Computed properties of CaSi3Ge (Fmm2)

CaSi3Ge was derived from CaGa3Ge (Cm) by replacing Ga by Si.

How was it computed?
Our DFT code relaxed the cell in PBEsol, with our DFT code's soft PAW datasets, plane waves to 420 eV, Gaussian smearing of 0.1 eV. A copy was also relaxed with the machine-learned potential PET-OMat-S.

Computing times, on virtual CPUs of a shared AMD EPYC server
Method | k-points | One run
PBEsol (our DFT code) | 9×9×6 | 42 s on 1 CPU
r2SCAN (our DFT code) | 9×9×6 | 68 s on 1 CPU
mBEEF (VASP) | 9×9×6 | not given
HSE06 (our DFT code) | 7×7×5 | 76 s on 2 CPUs
PET-OMat-S | n/a | under 1 s on 1 CPU
One run is the wall time to compute the 5-atom cell from scratch, at fixed geometry with those k-points, plus any analysis of its bands, orbitals and charges, which differs between methods.

The cell's proportions changed by 53% as it relaxed. PBEsol: This metal's shear constants change too much with the k-mesh or smearing to give. The plasma energy is the unscreened one, from the bands' slopes on the Fermi surface, which was sampled on a fine grid of its own, and not on the k-mesh. It is not the plasmon's energy, which is shifted by transitions between bands. Among metals that have been measured, Drude fits to optical data mostly come within 10% of such values for simple and noble metals. They are up to about 40% lower for transition metals and their compounds, and lower still for strongly correlated ones. The mean over directions is a root mean square. The product ρλ of resistivity and mean free path follows from the Fermi surface alone, which was sampled on a fine grid of its own, and not on the k-mesh. It assumes one mean free path λ for all electrons, and gives neither ρ nor λ by itself. The smaller it is, the less resistivity a thin film's or wire's surfaces add. As a guide to real films it is rough: among metals that have been measured, fits to resistivity against thickness match it for some, and are larger for most, at times tenfold. The mean over directions is a harmonic one.

Where are the atoms?
data_CaSi3Ge
_symmetry_space_group_name_H-M 'Fmm2'
_symmetry_Int_Tables_number 42
_cell_length_a 6.099
_cell_length_b 6.98
_cell_length_c 8.894
_cell_angle_alpha 90
_cell_angle_beta 90
_cell_angle_gamma 90
loop_
_atom_site_label
_atom_site_fract_x
_atom_site_fract_y
_atom_site_fract_z
Ca1 0 0 0.9954
Si1 0 0 0.3463
Si2 0.25 0.25 0.2484
Ge1 0 0 0.6288

What is known of its stability?
At 0 K, PBEsol finds an imaginary vibration in a supercell of 135 atoms, which may only come from too few k-points, though PBEsol in the program VASP finds no imaginary vibration at the zone centre.

What does the calculation predict?
Formation energy (eV/atom): PBEsol gives −0.117, PET-OMat-S gives −0.052
Volume per atom (Å³): PBEsol gives 18.93, PET-OMat-S gives 19.67
Drude plasma energy (mean over directions), in eV: PBEsol gives 6.60
Resistivity times mean free path, ρλ (mean over directions), in 10⁻¹⁶ Ω m²: PBEsol gives 12.0

It has no band gap in PBEsol. It has none in HSE06 either.